Hexagonal EuZnSb from first principles

This crystal was built from EuAgSb (P63/mmc) by replacing Ag by Au, then replacing Au by Zn.

Method
The geometry is from PBEsol (VASP, 500 eV cutoff) under symmetry constraints. Values from the machine-learned potential MACE-MPA-0 follow a separate relaxation.

Computing times, on virtual CPUs of a shared Intel Xeon server
Method | k-points | One run
PBEsol (VASP) | 9×9×5 | 3.1 min on 12 CPUs
MACE-MPA-0 | n/a | under 1 s on 1 CPU
One run is the wall time to compute the 6-atom cell from scratch, at fixed geometry with those k-points, plus any analysis of its bands, orbitals and charges, which differs between methods.

A machine-learned potential finds that this structure, once disturbed, distorts and gains at least 11 meV per atom. PBEsol: Without U the 4f levels lie too near the Fermi level. The density of states is a broadened average over interpolated bands, and can be 20% or more from the value at the Fermi level itself. The spins were started parallel, and another order may lie lower.

Properties
Property | PBEsol | MACE-MPA-0
Formation energy (eV/atom) | −0.638 | −0.616
Spin moment per atom (μB) | 2.40 | n/a
Volume per atom (Å³) | 24.30 | 26.66
Bulk modulus (GPa) | n/a | 42
Density of states at E_F (states/eV per atom) | 1.09 | n/a

It has no band gap in PBEsol, and the states at the Fermi level are mainly Eu f. Local-orbital LDA in the program PySCF disagrees on the density of states at E_F, giving 0.58 states/eV per atom. All-electron PBEsol in the program Elk disagrees on the density of states at E_F, giving 0.76 states/eV per atom.

Stability
At 0 K, MACE-MPA-0 finds it unstable, with imaginary vibration at the zone centre (down to 38i cm⁻¹).

Structure
The crystal is hexagonal, P63/mmc (No. 194), with a = 4.465 Å, c = 8.446 Å. Its sites are Zn 2d (2/3, 1/3, 1/4); Sb 2c (1/3, 2/3, 1/4); Eu 2a (0, 0, 0).